Relaxed structures: Ca2LaCu

One point defect at a time was put into Ca2LaCu: Ca vacancy (13-fold site); Cu-on-La antisite. The perfect cell has 32 atoms. Its lattice was held, and the atoms relaxed.

Ca2LaCu (P4mm), relaxed in PBEsol:
{"group": "P4mm", "cell": {"a": 3.598, "c": 9.423}, "sites": [["Ca", "1a", 0, 0, 0.0014], ["Ca", "1b", 0.5, 0.5, 0.6811], ["Cu", "1b", 0.5, 0.5, 0.1863], ["La", "1a", 0, 0, 0.3627]]}

A neutral Ca vacancy (13-fold site) in Ca2LaCu (P4mm), 32-atom cell, relaxed in PBEsol:
{"group": "I4mm", "cell": {"a": 10.176, "c": 18.847}, "sites": [["Ca", "2a", 0, 0, 0.4964], ["Ca", "4b", 0, 0.5, 0.0022], ["Ca", "8c", 0.2372, 0.2372, 0.997], ["Ca", "8d", 0, 0.2469, 0.6585], ["Ca", "8d", 0, 0.2483, 0.1602], ["Cu", "8d", 0, 0.2636, 0.4043], ["Cu", "8d", 0, 0.2825, 0.9033], ["La", "2a", 0, 0, 0.3212], ["La", "2a", 0, 0, 0.8751], ["La", "4b", 0, 0.5, 0.3105], ["La", "8c", 0.2489, 0.2489, 0.3159]]}

A neutral Cu-on-La antisite in Ca2LaCu (P4mm), 32-atom cell, relaxed in PBEsol:
{"group": "I4mm", "cell": {"a": 10.176, "c": 18.847}, "sites": [["Ca", "2a", 0, 0, 0.0068], ["Ca", "2a", 0, 0, 0.4929], ["Ca", "4b", 0, 0.5, 0.4961], ["Ca", "8c", 0.2464, 0.2464, 0.4985], ["Ca", "8d", 0, 0.2486, 0.6552], ["Ca", "8d", 0, 0.2554, 0.162], ["Cu", "2a", 0, 0, 0.8562], ["Cu", "8d", 0, 0.2356, 0.9123], ["Cu", "8d", 0, 0.2445, 0.3972], ["La", "2a", 0, 0, 0.3129], ["La", "4b", 0, 0.5, 0.3202], ["La", "8c", 0.2267, 0.2267, 0.818]]}

A neutral Cu-on-La antisite in Ca2LaCu (P4mm), 32-atom cell, relaxed in r2SCAN:
{"group": "I4mm", "cell": {"a": 10.335, "c": 19.437}, "sites": [["Ca", "2a", 0, 0, 0.0084], ["Ca", "2a", 0, 0, 0.4915], ["Ca", "4b", 0, 0.5, 0.4953], ["Ca", "8c", 0.246, 0.246, 0.4967], ["Ca", "8d", 0, 0.2496, 0.6528], ["Ca", "8d", 0, 0.2556, 0.1614], ["Cu", "2a", 0, 0, 0.8641], ["Cu", "8d", 0, 0.2343, 0.9132], ["Cu", "8d", 0, 0.2441, 0.3969], ["La", "2a", 0, 0, 0.3143], ["La", "4b", 0, 0.5, 0.3227], ["La", "8c", 0.2241, 0.2241, 0.819]]}
